Computed properties of Ca5AsP7 (Cm)

Ca5AsP7 was modelled from Ca5P8 (C2/m) by replacing 12.5% of the P by As in an ordered pattern.

Our DFT code relaxed the cell in r2SCAN, with our DFT code's soft PAW datasets, plane waves to 500 eV, Gaussian smearing of 0.02 eV. That geometry also served for the hybrid HSE06 (our DFT code). A copy was also relaxed with PBEsol (our DFT code) and the machine-learned potential PET-OMAD-S+D3(BJ).

Computing times, on virtual CPUs of a shared AMD EPYC server
Method | k-points | One run
r2SCAN (our DFT code) | 5×5×4 | 2 min on 1 CPU
PBEsol (our DFT code) | 5×5×4 | 76 s on 1 CPU
LAK (VASP) | 5×5×4 | not given
HSE06 (our DFT code) | 3×3×2 | 66 s on 1 CPU
DSH (our DFT code) | 3×3×2 | 1.9 min on 1 CPU
PET-OMAD-S+D3(BJ) | n/a | under 1 s on 1 CPU
One run is the wall time to compute the 13-atom cell from scratch, at fixed geometry with those k-points, plus any analysis of its bands, orbitals and charges, which differs between methods. One run of DSH (our DFT code) leaves out the run for its permittivity.

The formation energy's elemental references include orthorhombic P.

Monoclinic, Cm (No. 8), with a = 6.955 Å, b = 11.933 Å, c = 7.512 Å, β = 108.1°
As 2a (0.270, 0, 0.743)
P 2a (0.721, 0, 0.257), 2a (0.449, 0, 0.336), 2a (0.560, 0, 0.662), 4b (0.233, 0.3472, 0.740), 4b (0.269, 0.1517, 0.260)
Ca 2a (0.997, 0, 0.003), 4b (0.003, 0.3237, 0.002), 4b (0.497, 0.3326, 0.498)

Property | r2SCAN | HSE06 | PBEsol | PET-OMAD-S+D3(BJ)
Band gap (eV) | 1.37 | 1.81 | 0.93 | n/a
Formation energy (eV/atom) | −1.075 | n/a | −0.934 | −0.971
Volume per atom (Å³) | 22.79 | n/a | 22.07 | 21.06
Mean static permittivity | 15.5 | n/a | n/a | n/a
Bulk modulus (GPa) | n/a | n/a | 56 | 60
Harmonic-mean electron mass (m_e) | 0.482 | n/a | 0.463 | n/a

In r2SCAN the gap is nearly direct; the valence edge is mainly P p and As p; the conduction edge is mainly Ca d and P p.

At 0 K, r2SCAN finds no imaginary vibration at the zone centre.